ZrTaWMoAl12 (Pmm2)

This crystal was modelled from Ta2WMoAl12 (Pmmm; itself made from NbMoAl6 by substitution) by replacing 50% of the Ta by Zr in an ordered pattern.

GPAW relaxed the cell in PBEsol, with GPAW's PBE PAW data sets, plane waves to 550 eV, Gaussian smearing of 0.1 eV. That geometry also served for LAK (VASP). A copy was also relaxed with the machine-learned potential MACE-MPA-0.

Computing times, on virtual CPUs of a shared server
Method | k-points | One run
PBEsol (GPAW) | 8×4×4 | 2.4 min on 8 CPUs
LAK (VASP) | 8×4×4 | not given
MACE-MPA-0 | n/a | under 1 s on 1 CPU
One run is the wall time to compute the 16-atom cell from scratch, at fixed geometry with those k-points, plus any analysis of its bands, orbitals and charges, which differs between methods.

The density of states is a broadened average over interpolated bands, and can be 20% or more from the value at the Fermi level itself.

Property | PBEsol | MACE-MPA-0 | LAK
Formation energy (eV/atom) | −0.305 | −0.329 | n/a
Volume per atom (Å³) | 15.58 | 15.36 | n/a
Bulk modulus (GPa) | n/a | 150 | n/a
Density of states within 0.4 eV of E_F (states/eV per atom) | 0.32 | n/a | 0.24

It has no band gap in PBEsol. The force field EAM disagrees on the bulk modulus, giving 91 GPa.

At 0 K, MACE-MPA-0 finds it unstable, with imaginary vibration in a supercell of 32 atoms (down to 49i cm⁻¹). Its PBEsol energy of mixing from Ta2WMoAl12 and Zr2WMoAl12 in the Pmmm structure is −7 meV/atom.

data_ZrTaWMoAl12
_symmetry_space_group_name_H-M 'Pmm2'
_symmetry_Int_Tables_number 25
_cell_length_a 3.825
_cell_length_b 8.477
_cell_length_c 7.689
_cell_angle_alpha 90
_cell_angle_beta 90
_cell_angle_gamma 90
loop_
_atom_site_label
_atom_site_fract_x
_atom_site_fract_y
_atom_site_fract_z
Al1 0.5 0 0.2499
Al2 0 0.5 0.9962
Al3 0.5 0.2454 0.9973
Al4 0 0.2422 0.2497
Al5 0.5 0 0.7495
Al6 0 0.5 0.5037
Al7 0.5 0.2457 0.5027
Al8 0 0.2481 0.7502
Mo1 0 0 0.5111
Zr1 0.5 0.5 0.25
Ta1 0.5 0.5 0.7498
W1 0 0 0.9903